Relaxed structures: TiTaSi4

In TiTaSi4, every Ti atom was replaced by V or Hf. Each began in the structure of TiTaSi4, and the atoms and the lattice relaxed within its symmetry.

VTaSi4 (Amm2), unstable to distortion according to a learned potential, relaxed in PBEsol (GPAW):
{"group": "Amm2", "cell": {"a": 3.551, "b": 3.477, "c": 13.465}, "sites": [["Si", "2a", 0, 0, 0.448], ["Si", "2a", 0, 0, 0.7445], ["Si", "2b", 0.5, 0, 0.2413], ["Si", "2b", 0.5, 0, 0.5689], ["Ta", "2b", 0.5, 0, 0.8908], ["V", "2a", 0, 0, 0.1066]]}

HfTaSi4 (Amm2), held on the lattice of TiTaSi4, relaxed in PBEsol (GPAW):
{"group": "Amm2", "cell": {"a": 3.579, "b": 3.534, "c": 13.583}, "sites": [["Hf", "2a", 0, 0, 0.896], ["Si", "2a", 0, 0, 0.247], ["Si", "2a", 0, 0, 0.5611], ["Si", "2b", 0.5, 0, 0.4442], ["Si", "2b", 0.5, 0, 0.748], ["Ta", "2b", 0.5, 0, 0.1036]]}
